Computed properties of La4In5Te13 (Pbam)

La4In5Te13 was derived from La4In5S13 (Pbam) by replacing S by Te.

Method
Our DFT code relaxed the cell in r2SCAN, with our DFT code's soft PAW datasets, plane waves to 500 eV, Gaussian smearing of 0.1 eV. That geometry also served for the hybrid M06-SX (VASP). A copy was also relaxed with PBEsol (our DFT code).

Computing times, on virtual CPUs of a shared AMD EPYC server
Method | k-points | One run
r2SCAN (our DFT code) | 3×2×8 | 1.9 min on 12 CPUs
PBEsol (our DFT code) | 3×2×8 | 3.6 min on 8 CPUs
v2-sregTM (VASP) | 3×2×8 | not given
r2SCAN+D4 (our DFT code) | 3×2×8 | 77 s on 12 CPUs
M06-SX (VASP) | 4×2×8 | not given
One run is the wall time to compute the 44-atom cell from scratch, at fixed geometry with those k-points, plus any analysis of its bands, orbitals and charges, which differs between methods. M06-SX (VASP) takes its exact exchange from every second k-point along each axis.

A machine-learned potential finds that this structure, once disturbed, distorts and gains at least 13 meV per atom. M06-SX tends to make a metal's bands too wide and its moments too large, so a GGA is often nearer to measurement. M06-SX is a screened hybrid meta-GGA of the Minnesota family, meant for both molecules and solids. The density of states is a broadened average over interpolated bands, and can be 20% or more from the value at the Fermi level itself.

Structure
Orthorhombic, Pbam (No. 55), with a = 13.677 Å, b = 24.485 Å, c = 4.436 Å
Te 2c (0, 1/2, 0), 4h (0.1636, 0.3897, 1/2), 4h (0.0051, 0.0940, 1/2), 4g (0.2036, 0.0230, 0), 4g (0.3391, 0.2613, 0), 4h (0.3491, 0.1329, 1/2), 4h (0.0894, 0.2427, 1/2)
In 4h (0.3441, 0.3328, 1/2), 4h (0.3457, 0.0090, 1/2), 2a (0, 0, 0)
La 4g (0.0200, 0.3321, 0), 4g (0.1689, 0.1586, 0)

Properties
Property | r2SCAN | M06-SX | PBEsol
Formation energy (eV/atom) | −1.063 | n/a | −0.852
Volume per atom (Å³) | 33.76 | n/a | 32.39
Bulk modulus (GPa) | 46 | n/a | 48
Density of states within 0.4 eV of E_F (states/eV per atom) | 0.17 | 0.13 | 0.22
Shear modulus (GPa) | 20 | n/a | 19

It has no band gap in r2SCAN, and the states at the Fermi level are mainly Te p and In s. It has none in M06-SX either.

Stability
At 0 K, PBEsol finds it unstable, with imaginary vibration at the zone centre (down to 33i cm⁻¹).